Crystal record: Sn6H18F2N2Pd (C2/m)

This crystal was built from C6H18Cl2N2Pd (C2/m) by replacing Cl by F, then replacing C by Sn.

Method
r2SCAN+rVV10: meta-GGA DFT (our DFT code), gave the structure
HSE06: hybrid DFT (VASP), at the r2SCAN+rVV10 geometry
rVV10: plane-wave DFT (our DFT code), relaxed for itself

Computing times, on virtual CPUs of a shared AMD EPYC server
Method | k-points | One run
r2SCAN+rVV10 (our DFT code) | 3×3×2 | 33 s on 2 CPUs
r2SCAN+rVV10 (VASP) | 3×3×2 | not given
rVV10 (our DFT code) | 3×3×2 | 42 s on 1 CPU
mBEEF (VASP) | 3×3×2 | not given
r2SCAN+rVV10+SOC (our DFT code) | 3×3×2 | 44 s on 4 CPUs
r2SCANh (VASP) | 2×2×1 | not given
HSE06 (VASP) | 2×2×1 | not given
HSE06+BSE (VASP) | 4×4×3 | not given
One run is the wall time to compute the 29-atom cell from scratch, at fixed geometry with those k-points, plus any analysis of its bands, orbitals and charges, which differs between methods. The time of a method with +BSE in its name includes its semilocal bands and screening, but not the run whose gap it borrows.

An atom moved by 1.8 Å as the cell relaxed, so its bonds may not be those that it was built with. The cell's proportions changed by 49% as it relaxed. A machine-learned potential finds that this structure, once disturbed, distorts and gains at least 33 meV per atom.

Structure
Monoclinic, C2/m (No. 12), with a = 10.920 Å, b = 9.086 Å, c = 9.995 Å, β = 117.3°
H 8j (0.2449, 0.090, 0.072), 8j (0.0866, 0.154, 0.718), 8j (0.4895, 0.154, 0.198), 4i (0.3821, 0, 0.350), 8j (0.1683, 0.153, 0.357)
Sn 4i (0.1842, 0, 0.796), 4i (0.5885, 0, 0.260), 4i (0.2697, 0, 0.426)
N 4i (0.1924, 0, 0.012)
F 4g (0, 0.215, 0)
Pd 2a (0, 0, 0)

Pd has 2 F at 1.96 and 2 N at 2.05 Å.

Properties
Method | Band gap (eV) | Formation energy (eV/atom) | Volume per atom (Å³) | Harmonic-mean electron mass (m_e)
r2SCAN+rVV10 | 2.45 | −0.037 | 15.19 | n/a
HSE06 | 3.57 | n/a | n/a | n/a
rVV10 | 1.88 | −0.018 | 15.14 | 0.789

In r2SCAN+rVV10 the gap is direct; the valence edge is mainly Pd d and F p. Excitons were added by the Bethe-Salpeter equation (HSE06+BSE, in VASP), on r2SCAN bands moved rigidly to the gap of HSE06. In tests, such excitons' binding energies lay 10 to 90% above those of published calculations. The ions are held still. In a polar crystal their screening weakens the real binding, at times severalfold if it is well under 1 eV. In HSE06+BSE, the lowest direct exciton's binding energy is 2.85 eV. The binding energy counts from the smallest direct gap, and that exciton is dark or weak.